Computed properties of NaPdPSe4 (I4/mcm)

The starting structure is that of NaPdPS4 (I4/mcm), with S replaced by Se.

The geometry is from PBEsol (GPAW, 500 eV cutoff) under symmetry constraints. Single-point runs followed with the hybrid PBE0@PBE (GPAW). Values from the machine-learned potential PET-OMAD-S follow a separate relaxation.

Computing times, on virtual CPUs of a shared server
Method | k-points | One run
PBEsol (GPAW) | 5×5×5 | 2.8 min on 4 CPUs
PBE0@PBE (GPAW) | 3×3×3 | 4.4 min on 4 CPUs
PET-OMAD-S | n/a | under 1 s on 1 CPU
One run is the wall time to compute the 14-atom cell from scratch, at fixed geometry with those k-points, plus any analysis of its bands, orbitals and charges, which differs between methods.

The PBE0@PBE k-mesh misses a band edge, which was reached by a step of 0.13 eV along the PBEsol bands. The formation energy's elemental references include orthorhombic P.

data_NaPdPSe4
_symmetry_space_group_name_H-M 'I4/mcm'
_symmetry_Int_Tables_number 140
_cell_length_a 7.458
_cell_length_b 7.458
_cell_length_c 12.994
_cell_angle_alpha 90
_cell_angle_beta 90
_cell_angle_gamma 90
loop_
_atom_site_label
_atom_site_fract_x
_atom_site_fract_y
_atom_site_fract_z
Na1 0 0 0.25
P1 0 0.5 0.25
Se1 0.1586 0.3414 0.137
Pd1 0 0.5 0

Na has 8 Se at 3.17 Å; P has 4 Se at 2.23 Å; Pd has 4 Se at 2.44 Å.

Property | Method and value
Band gap (eV) | PBEsol gives 0.72, PBE0@PBE gives 2.27
Formation energy (eV/atom) | PBEsol gives −0.423, PET-OMAD-S gives −0.421
Volume per atom (Å³) | PBEsol gives 25.81, PET-OMAD-S gives 25.74
Bulk modulus (GPa) | PET-OMAD-S gives 19
Harmonic-mean electron mass (m_e) | PBEsol gives 0.402
Harmonic-mean hole mass (m_e) | PBEsol gives 1.04

In PBEsol the gap is indirect; the valence edge is mainly Se p and Pd d; the conduction edge is mainly Pd d and Se p.

At 0 K, PET-OMAD-S finds no imaginary vibration at the zone centre.